Crystal record: MnFeCoPd8 (Cm)

This crystal was modelled from Fe2CoNi8 (C2/m) by replacing Ni by Pd, then replacing 50% of the Fe by Mn in an ordered pattern.

PBEsol: plane-wave DFT (VASP), gave the structure
MACE-MPA-0: machine-learned potential, relaxed for itself
r2SCAN: meta-GGA DFT (VASP), at the PBEsol geometry

Computing times, on virtual CPUs of a shared Intel Xeon server
Method | k-points | One run
PBEsol (VASP) | 8×5×8 | not given
r2SCAN (VASP) | 8×5×8 | not given
MVS (VASP) | 8×5×8 | not given
MACE-MPA-0 | n/a | under 1 s on 1 CPU
PBEsol+DMFT (w2dynamics) | 10×6×10 | 58 min on 16 CPUs
One run is the wall time to compute the 11-atom cell from scratch, at fixed geometry with those k-points, plus any analysis of its bands, orbitals and charges, which differs between methods. DMFT's k-points and times are for primitive cells, which can have fewer atoms, and one run covers its bands and all the iterations of its loop.

The formation energy's elemental references include antiferromagnetic fcc Mn. The density of states is a broadened average over interpolated bands, and can be 20% or more from the value at the Fermi level itself. The spins were started parallel, and another order may lie lower.

The crystal is monoclinic, Cm (No. 8), with a = 13.804 Å, b = 3.819 Å, c = 6.005 Å, β = 104.6°. Its sites are Mn 2a (0.6374, 0, 0.182); Fe 2a (0.3661, 0, 0.823); Co 2a (0.9949, 0, 0.993); Pd 2a (0.9101, 0, 0.557), 2a (0.0895, 0, 0.442), 2a (0.8218, 0, 0.087), 2a (0.1788, 0, 0.913), 2a (0.7278, 0, 0.639), 2a (0.2741, 0, 0.367), 2a (0.5424, 0, 0.742), 2a (0.4571, 0, 0.255).

At 0 K, MACE-MPA-0 finds no imaginary vibration in a supercell of 44 atoms.

Property | PBEsol | MACE-MPA-0 | r2SCAN
Formation energy (eV/atom) | −0.073 | −0.108 | n/a
Spin moment per atom (μB) | 1.02 | n/a | 1.08
Volume per atom (Å³) | 13.92 | 14.76 | n/a
Bulk modulus (GPa) | n/a | 157 | n/a
Density of states within 0.4 eV of E_F (states/eV per atom) | 0.96 | n/a | 0.61

It has no band gap in PBEsol. Dynamical mean-field theory (PBEsol+DMFT in w2dynamics; U = 7.3 eV and J = 0.88 eV on Co d; U = 6.6 eV and J = 0.82 eV on Fe d; U = 6 eV and J = 0.76 eV on Mn d; U = 5.1 eV and J = 0.7 eV on Pd d) describes the paramagnet at 600 K. Such results depend on U and J. The paramagnet is a bad metal, in which d electrons of Mn and Fe and Co scatter too strongly to form quasiparticles, so it has no mass enhancement. It has unscreened d moments of up to 4.0 μB.